Cs2CdH4 (I4/mmm)

Cs2CdH4 was derived from Cs2CaH4 (I4/mmm) by replacing Ca by Cd.

Our DFT code relaxed the cell in r2SCAN, with our DFT code's soft PAW datasets, plane waves to 500 eV, Gaussian smearing of 0.02 eV. That geometry also served for the hybrid HSE06 (VASP). A copy was also relaxed with PBEsol (our DFT code) and the machine-learned potential PET-MAD-S 1.6+D3(BJ).

Computing times, on virtual CPUs of a shared AMD EPYC server
Method | k-points | One run
r2SCAN (our DFT code) | 6×6×6 | 24 s on 1 CPU
PBEsol (our DFT code) | 6×6×6 | 15 s on 1 CPU
TPSS (VASP) | 6×6×6 | not given
OFR2 (VASP) | 6×6×6 | not given
HSE06 (VASP) | 3×3×3 | not given
DD-r2SCANH (VASP) | 3×3×3 | not given
PET-MAD-S 1.6+D3(BJ) | n/a | 1.2 s on 1 CPU
One run is the wall time to compute the 7-atom cell from scratch, at fixed geometry with those k-points, plus any analysis of its bands, orbitals and charges, which differs between methods. One run of DD-r2SCANH (VASP) leaves out the run for its permittivity.

A machine-learned potential finds that this structure, once disturbed, distorts and gains at least 27 meV per atom.

data_Cs2CdH4
_symmetry_space_group_name_H-M 'I4/mmm'
_symmetry_Int_Tables_number 139
_cell_length_a 4.404
_cell_length_b 4.404
_cell_length_c 14.77
_cell_angle_alpha 90
_cell_angle_beta 90
_cell_angle_gamma 90
loop_
_atom_site_label
_atom_site_fract_x
_atom_site_fract_y
_atom_site_fract_z
H1 0 0.5 0
H2 0 0 0.1313
Cd1 0 0 0
Cs1 0 0 0.3577

Cd has 6 H at 1.94 to 2.20 Å.

Property | r2SCAN | HSE06 | PBEsol | PET-MAD-S 1.6+D3(BJ)
Band gap (eV) | 2.17 | 2.66 | 1.63 | n/a
Formation energy (eV/atom) | −0.173 | n/a | −0.148 | −0.183
Volume per atom (Å³) | 20.46 | n/a | 19.42 | 19.51
Bulk modulus (GPa) | n/a | n/a | 17 | 20
Harmonic-mean electron mass (m_e) | 0.367 | n/a | 0.331 | n/a
Harmonic-mean hole mass (m_e) | n/a | n/a | 1.18 | n/a

In r2SCAN the gap is indirect. The hybrid DD-r2SCANH in the program VASP disagrees on the band gap, giving 3.56 eV.

At 0 K, r2SCAN finds it unstable, with imaginary vibration at the zone centre (down to 60i cm⁻¹), though PBEsol finds no imaginary vibration at the zone centre.